Relaxed structures: YScO3

In YScO3, one Y atom in 8 was replaced by La or Hf. All runs used one cell of 40 atoms, in which the atoms and the lattice relaxed.

YScO3 (Pnma), relaxed in SG4 (VASP):
{"group": "Pnma", "cell": {"a": 5.689, "b": 7.882, "c": 5.395}, "sites": [["O", "4c", 0.0578, 0.75, 0.131], ["O", "8d", 0.194, 0.5687, 0.6911], ["Sc", "4a", 0, 0, 0], ["Y", "4c", 0.0634, 0.25, 0.4794]]}

La substituting for Y in YScO3 (Pnma), 1 in 8, relaxed in HSE06 (our DFT code):
40
Lattice="-5.7116 0 -5.4472 5.7072 0 -5.4426 0 -7.9391 0" pbc="T T T"
O 0.327 -1.985 -10.181
O -1.188 -7.442 -9.297
O -1.188 -4.466 -9.297
La 0.293 -5.954 -8.222
Y -0.359 -1.985 -8.054
O -3.157 -5.954 -7.474
O 2.606 -5.954 -7.46
O 1.105 -3.436 -7.11
O 1.105 -0.534 -7.11
O -1.728 -3.426 -6.517
O 3.975 -3.4 -6.513
O 3.975 -0.57 -6.513
O -1.728 -0.544 -6.517
O -0.346 -5.954 -5.992
Y 2.516 -1.985 -5.556
Y -3.21 -1.985 -5.549
Sc -0.01 -3.943 -5.405
Sc -0.01 -0.026 -5.405
Y -2.528 -5.954 -5.343
Y 3.208 -5.954 -5.321
O 0.339 -1.985 -4.723
O -3.931 -7.447 -4.436
O 1.728 -7.392 -4.39
O -3.931 -4.462 -4.436
O 1.728 -4.516 -4.39
O -1.096 -7.434 -3.731
O -1.096 -4.475 -3.731
O -2.527 -1.985 -3.438
O 3.172 -1.985 -3.43
Y 0.347 -5.954 -2.847
Sc -2.842 -3.959 -2.727
Sc 2.828 -3.948 -2.731
Sc -2.842 -0.01 -2.727
Sc 2.828 -0.021 -2.731
Y -0.367 -1.985 -2.605
O 1.112 -3.414 -1.678
O 1.112 -0.556 -1.678
O -0.301 -5.954 -0.699
Sc 0.001 -3.957 -0.025
Sc 0.001 -0.012 -0.025

La substituting for Y in YScO3 (Pnma), 1 in 8, relaxed in PBEsol (our DFT code):
40
Lattice="-5.6989 0 -5.4246 5.6963 0 -5.4219 0 -7.8914 0" pbc="T T T"
O 0.324 -1.973 -10.139
O -1.183 -7.398 -9.257
O -1.183 -4.439 -9.257
La 0.3 -5.919 -8.189
Y -0.365 -1.973 -8.023
O -3.144 -5.919 -7.44
O 2.604 -5.919 -7.433
O 1.102 -3.414 -7.083
O 1.102 -0.531 -7.083
O -1.724 -3.406 -6.488
O 3.965 -3.38 -6.485
O 3.965 -0.565 -6.485
O -1.724 -0.54 -6.488
O -0.335 -5.919 -5.967
Y -3.211 -1.973 -5.528
Y 2.503 -1.973 -5.534
Sc -0.01 -3.918 -5.383
Sc -0.01 -0.027 -5.383
Y -2.512 -5.919 -5.319
Y 3.21 -5.919 -5.302
O 0.337 -1.973 -4.699
O -3.92 -7.405 -4.423
O 1.728 -7.347 -4.377
O 1.728 -4.49 -4.377
O -3.92 -4.432 -4.423
O -1.092 -7.389 -3.713
O -1.092 -4.448 -3.713
O -2.526 -1.973 -3.427
O 3.164 -1.973 -3.418
Y 0.357 -5.919 -2.837
Sc -2.838 -3.935 -2.716
Sc 2.823 -3.926 -2.72
Sc -2.838 -0.011 -2.716
Sc 2.823 -0.02 -2.72
Y -0.376 -1.973 -2.594
O 1.107 -3.394 -1.677
O 1.107 -0.552 -1.677
O -0.297 -5.919 -0.699
Sc 0.002 -3.935 -0.025
Sc 0.002 -0.011 -0.025

La substituting for Y in YScO3 (Pnma), 1 in 8, relaxed in r2SCAN (our DFT code):
40
Lattice="-5.7297 0 -5.4567 5.7259 0 -5.4526 0 -7.9352 0" pbc="T T T"
O 0.323 -1.984 -10.203
O -1.188 -7.447 -9.309
O -1.188 -4.456 -9.309
La 0.294 -5.951 -8.232
Y -0.366 -1.984 -8.073
O -3.158 -5.951 -7.49
O 2.62 -5.951 -7.479
O 1.106 -3.436 -7.126
O 1.106 -0.531 -7.126
O -1.736 -3.43 -6.524
O 3.983 -3.404 -6.519
O 3.983 -0.563 -6.519
O -1.736 -0.537 -6.524
O -0.338 -5.951 -5.994
Y -3.225 -1.984 -5.555
Y 2.518 -1.984 -5.563
Y -2.529 -5.951 -5.355
Sc -0.01 -3.94 -5.413
Sc -0.01 -0.027 -5.413
Y 3.225 -5.951 -5.336
O 0.335 -1.984 -4.731
O -3.938 -7.453 -4.453
O -3.938 -4.45 -4.453
O 1.739 -7.394 -4.405
O 1.739 -4.509 -4.405
O -1.096 -7.436 -3.731
O -1.096 -4.467 -3.731
O -2.541 -1.984 -3.441
O 3.176 -1.984 -3.433
Y 0.355 -5.951 -2.849
Sc -2.853 -3.957 -2.732
Sc 2.837 -3.946 -2.736
Sc -2.853 -0.01 -2.732
Sc 2.837 -0.021 -2.736
Y -0.376 -1.984 -2.612
O 1.111 -3.418 -1.689
O 1.111 -0.549 -1.689
O -0.296 -5.951 -0.697
Sc 0.002 -3.955 -0.026
Sc 0.002 -0.012 -0.026

La substituting for Y in YScO3 (Pnma), 1 in 8, relaxed in SG4 (VASP):
40
Lattice="-5.7042 0 -5.4289 5.7016 0 -5.4262 0 -7.9038 0" pbc="T T T"
O 0.329 -1.976 -10.143
O -1.181 -7.405 -9.262
O -1.181 -4.45 -9.262
La 0.3 -5.928 -8.196
Y -0.363 -1.976 -8.029
O -3.151 -5.928 -7.443
O 2.602 -5.928 -7.435
O 1.1 -3.417 -7.091
O 1.1 -0.535 -7.091
O -1.728 -3.409 -6.49
O 3.967 -3.383 -6.487
O 3.967 -0.569 -6.487
O -1.728 -0.543 -6.49
O -0.339 -5.928 -5.977
Y -3.212 -1.976 -5.533
Y 2.506 -1.976 -5.538
Sc -0.01 -3.924 -5.387
Sc -0.01 -0.028 -5.387
Y -2.515 -5.928 -5.323
Y 3.213 -5.928 -5.305
O 0.342 -1.976 -4.699
O -3.923 -7.413 -4.428
O 1.732 -7.356 -4.383
O 1.732 -4.499 -4.383
O -3.923 -4.442 -4.428
O -1.092 -7.397 -3.713
O -1.092 -4.458 -3.713
O -2.525 -1.976 -3.434
O 3.171 -1.976 -3.425
Y 0.356 -5.928 -2.839
Sc -2.842 -3.942 -2.718
Sc 2.826 -3.932 -2.722
Sc -2.842 -0.01 -2.718
Sc 2.826 -0.02 -2.722
Y -0.376 -1.976 -2.595
O 1.107 -3.397 -1.68
O 1.107 -0.555 -1.68
O -0.301 -5.928 -0.703
Sc 0.002 -3.941 -0.025
Sc 0.002 -0.011 -0.025

Hf substituting for Y in YScO3 (Pnma), 1 in 8, spin-polarized, relaxed in HSE06 (our DFT code):
40
Lattice="-5.723 0 -5.4125 5.6926 0 -5.3807 0 -7.8619 0" pbc="T T T"
Sc -0.031 -7.77 -10.765
Sc -0.031 -4.023 -10.765
O 0.302 -1.965 -10.109
O -1.028 -7.34 -8.98
O -1.028 -4.453 -8.98
Hf 0.412 -5.896 -8.346
Sc -2.859 -7.845 -8.078
Sc -2.859 -3.947 -8.078
Y -0.364 -1.965 -8.037
O -3.23 -5.896 -7.385
O 2.379 -5.896 -7.41
O 1.111 -3.364 -7.056
O 1.111 -0.567 -7.056
O -1.798 -3.42 -6.386
O 3.92 -3.428 -6.392
O -1.798 -0.511 -6.386
O 3.92 -0.503 -6.392
O -0.324 -5.896 -6.265
Y -3.258 -1.965 -5.523
Y 2.475 -1.965 -5.477
Y 3.116 -5.896 -5.365
Sc -0.015 -3.925 -5.438
Sc -0.015 -0.006 -5.438
Y -2.458 -5.896 -5.304
O 0.314 -1.965 -4.678
O 1.746 -7.334 -4.365
O 1.746 -4.459 -4.365
O -3.997 -7.264 -4.313
O -3.997 -4.529 -4.313
O -1.128 -7.296 -3.775
O -1.128 -4.497 -3.775
O -2.518 -1.965 -3.409
O 3.185 -1.965 -3.368
Y 0.36 -5.896 -2.841
Sc -2.85 -3.912 -2.704
Sc -2.85 -0.019 -2.704
Y -0.337 -1.965 -2.544
O 1.111 -3.415 -1.65
O 1.111 -0.516 -1.65
O -0.47 -5.896 -0.826

Hf substituting for Y in YScO3 (Pnma), 1 in 8, spin-polarized, relaxed in r2SCAN (our DFT code):
40
Lattice="-5.7395 0 -5.4188 5.7081 0 -5.386 0 -7.8607 0" pbc="T T T"
Sc -0.032 -7.78 -10.778
Sc -0.032 -4.011 -10.778
O 0.298 -1.965 -10.12
O -1.022 -7.331 -8.98
O -1.022 -4.46 -8.98
Hf 0.412 -5.896 -8.343
Sc -2.868 -7.845 -8.091
Sc -2.868 -3.946 -8.091
Y -0.372 -1.965 -8.039
O -3.23 -5.896 -7.399
O 2.379 -5.896 -7.418
O 1.111 -3.366 -7.067
O 1.111 -0.565 -7.067
O -1.804 -3.424 -6.39
O 3.926 -3.434 -6.393
O -1.804 -0.507 -6.39
O 3.926 -0.496 -6.393
O -0.318 -5.896 -6.285
Y -3.269 -1.965 -5.528
Y 2.472 -1.965 -5.484
Y 3.135 -5.896 -5.372
Sc -0.015 -3.926 -5.441
Sc -0.015 -0.004 -5.441
Y -2.464 -5.896 -5.314
O 0.305 -1.965 -4.686
O 1.754 -7.337 -4.375
O 1.754 -4.454 -4.375
O -4.011 -7.261 -4.323
O -4.011 -4.53 -4.323
O -1.128 -7.297 -3.774
O -1.128 -4.494 -3.774
O -2.531 -1.965 -3.413
O 3.192 -1.965 -3.373
Y 0.369 -5.896 -2.836
Sc -2.862 -3.913 -2.709
Sc -2.862 -0.018 -2.709
Y -0.349 -1.965 -2.551
O 1.112 -3.42 -1.659
O 1.112 -0.511 -1.659
O -0.457 -5.896 -0.813
